Relaxed structures: Na2TaNbO6

Biaxial strain was applied to Na2TaNbO6 in the (001) plane. Positive strain is tensile. The atoms and the rest of the lattice relaxed, so that the only stress is the imposed one.

Na2TaNbO6 (P4/mmm), -1.5% biaxial strain in the (001) plane, relaxed in PBEsol (GPAW):
{"group": "P4/mmm", "cell": {"a": 3.885, "c": 7.927}, "sites": [["Na", "2h", 0.5, 0.5, 0.2528], ["Nb", "1b", 0, 0, 0.5], ["O", "2e", 0, 0.5, 0.5], ["O", "2f", 0, 0.5, 0], ["O", "2g", 0, 0, 0.2508], ["Ta", "1a", 0, 0, 0]]}

Na2TaNbO6 (P4/mmm), -3% biaxial strain in the (001) plane, relaxed in PBEsol (GPAW):
{"group": "P4/mmm", "cell": {"a": 3.826, "c": 7.97}, "sites": [["Na", "2h", 0.5, 0.5, 0.2524], ["Nb", "1b", 0, 0, 0.5], ["O", "2e", 0, 0.5, 0.5], ["O", "2f", 0, 0.5, 0], ["O", "2g", 0, 0, 0.2507], ["Ta", "1a", 0, 0, 0]]}

Na2TaNbO6 (P4/mmm), -4.5% biaxial strain in the (001) plane, relaxed in PBEsol (GPAW):
{"group": "P4/mmm", "cell": {"a": 3.767, "c": 8.016}, "sites": [["Na", "2h", 0.5, 0.5, 0.2521], ["Nb", "1b", 0, 0, 0.5], ["O", "2e", 0, 0.5, 0.5], ["O", "2f", 0, 0.5, 0], ["O", "2g", 0, 0, 0.2507], ["Ta", "1a", 0, 0, 0]]}

Na2TaNbO6 (P4/mmm), -4.5% biaxial strain in the (001) plane, other dimensions held, relaxed in PBEsol (GPAW):
{"group": "P4/mmm", "cell": {"a": 3.767, "c": 7.887}, "sites": [["Na", "2h", 0.5, 0.5, 0.2524], ["Nb", "1b", 0, 0, 0.5], ["O", "2e", 0, 0.5, 0.5], ["O", "2f", 0, 0.5, 0], ["O", "2g", 0, 0, 0.2508], ["Ta", "1a", 0, 0, 0]]}
